Orthorhombic Fe2Co2PdPtNi2 from first principles

Fe2Co2PdPtNi2 was derived from FeCoPdNi (Pmmm; itself made from Ni3Fe by substitution) by making a 1 + 1 superlattice of Pd and Pt (001) planes ({001} on the underlying tetragonal axes).

How was it computed?
Structure relaxed by PBEsol in the program VASP. Also run on that structure: revTPSS (VASP). Relaxed separately: the machine-learned potential PET-OMat-S.

Computing times, on virtual CPUs of a shared server
Method | k-points | One run
PBEsol (VASP) | 11×11×5 | 2.1 min on 8 CPUs
revTPSS (VASP) | 11×11×5 | 13 min on 16 CPUs
PET-OMat-S | n/a | under 1 s on 1 CPU
One run is the wall time to compute the 8-atom cell from scratch, at fixed geometry with those k-points, plus any analysis of its bands, orbitals and charges, which differs between methods.

The density of states is a broadened average over interpolated bands, and can be 20% or more from the value at the Fermi level itself. Bulk Fe2Co2PdPtNi2 (1 + 1 superlattice) was computed with parallel spins. At its relaxed geometry under PBEsol, one antiparallel start ends about 130 meV per magnetic atom higher, and no other order was tried. The k-mesh alone can make changes of about 3% in the density of states, so its trend here is hardly resolved.

Where are the atoms?
Orthorhombic, Pmmm (No. 47), with a = 3.572 Å, b = 3.598 Å, c = 7.374 Å
Fe 2q (0, 0, 0.251)
Co 2t (1/2, 1/2, 0.250)
Ni 1b (1/2, 0, 0), 1d (1/2, 0, 1/2)
Pt 1e (0, 1/2, 0)
Pd 1g (0, 1/2, 1/2)

What does the calculation predict?
Formation energy (eV/atom): PBEsol gives −0.070, PET-OMat-S gives −0.090
Spin moment per atom (μB): PBEsol gives 1.38, revTPSS gives 1.42
Volume per atom (Å³): PBEsol gives 11.84, PET-OMat-S gives 12.35
Bulk modulus (GPa): PET-OMat-S gives 181
Density of states within 0.4 eV of E_F (states/eV per atom): PBEsol gives 0.83, revTPSS gives 0.66

It has no band gap in PBEsol, and the states at the Fermi level are mainly Co d and Ni d.

What is known of its stability?
At 0 K, PET-OMat-S finds no imaginary vibration in a supercell of 32 atoms.